Cubic SrCo3Mn4O12 from first principles

The starting structure is that of SrMn7O12 (R-3), with the Mn on one of its sites replaced by Co.

Method
VASP relaxed the atoms and the lattice in PBE+U, with PBE PAW potentials (O, Mn_pv, Co, Sr_sv), a 520 eV cutoff, Gaussian smearing of 0.05 eV, U = 3.9 eV on Mn d, U = 3.32 eV on Co d and 4×4×4 k-points along the computed cell's own vectors. r2SCAN was run once at that geometry, with no U, from the same starting spins. The spins are collinear and spin–orbit coupling is left out, so no moment has an orbital part. An atom's moment is the part within a sphere round it, so the atoms' moments needn't add up to the cell's. In a test, such moments on V to Ni lay typically 0.2 to 0.4 μB from measured ordered moments. In a test, a search of spin orders like the one below ended with antiparallel spins for three in four known antiferromagnets, and with parallel ones for seven in eight ferromagnets.

Computing times, on virtual CPUs of a shared Intel Xeon server
Method | k-points | Work | Runs | Total CPU time
PBE+U (VASP) | 4×4×4 | 1 cell of 20 atoms, relaxed | 13 | 12 h
r2SCAN (VASP) | 4×4×4 | 1 cell of 20 atoms, fixed geometry | 1 | 19 min
A total includes any relaxation, mostly from another method's geometry, and further runs for band edges, spin states, other properties or references, whose cells and meshes can differ.

In a metal, r2SCAN tends to overstate moments. The PBE+U formation energy is against the pure elements, each relaxed by the same method but with no U on Mn or Co. It includes the fitted corrections of Wang et al. (2021) that the Materials Project uses: −0.687 eV for each O, −1.668 eV for each Mn and −1.638 eV for each Co. In a test on known compounds, such values lay typically 0.05 eV per atom from measured enthalpies, and over 0.18 in one case of ten. It doesn't show whether the crystal is stable against other compounds.

Structure
The crystal is cubic (Im-3). Its 20-atom cell in extended XYZ format, in Å:
20
Lattice="5.2733 3.0446 2.1528 -5.2733 3.0446 2.1528 0 -6.0891 2.1528" pbc="T T T"
O 3.618 1.021 2.749
O -2.693 2.623 2.749
O -0.925 -3.644 2.749
O -3.618 -1.021 3.71
O 2.693 -2.623 3.71
O 0.925 3.644 3.71
O 1.655 -0.113 4.352
O -0.73 1.49 4.352
O -0.925 -1.377 4.352
O -1.655 0.113 2.107
O 0.73 -1.49 2.107
O 0.925 1.377 2.107
Mn 2.637 1.522 1.076
Mn -2.637 1.522 1.076
Mn 0 -3.045 1.076
Mn 0 0 3.229
Co -2.637 -1.522 2.153
Co 2.637 -1.522 2.153
Co 0 3.045 2.153
Sr 0 0 0

Spin moments in μB, in the same order of atoms:
PBE+U: −0.08 −0.08 −0.08 −0.08 −0.08 −0.08 −0.08 −0.08 −0.08 −0.08 −0.08 −0.08 3.77 3.77 3.77 3.77 2.16 2.16 2.16 0.01
r2SCAN: 0.00 0.00 0.00 0.00 0.00 0.00 0.00 0.00 0.00 0.00 0.00 0.00 3.52 3.52 3.52 3.52 2.10 2.10 2.10 0.01

Results
Property | Method and value
Net spin moment of the 20-atom cell | PBE+U gives 21.00 μB, r2SCAN gives 21.00 μB
Formation energy | PBE+U gives −1.828 eV/atom
Volume | PBE+U gives 10.37 Å³ per atom

In PBE+U the state given has parallel spins, and no gap or one of under 0.1 eV. Its spins started with sizes of 5 μB on Mn and 4 μB on Co. The crystal was first relaxed from a start with parallel spins, and two other patterns of signs were then tried at that geometry. The first state is the one given. The nearest other had antiparallel spins that don't cancel, with a net moment of 9.00 μB for this cell, and lay 40 meV per atom of Co or Mn above it. An order that wasn't tried may lie lower. The relaxation kept the symmetry of the atoms and their starting spins. Any distortions of under 0.02 Å were then averaged out. The crystal started in the space group R-3 and ended in Im-3.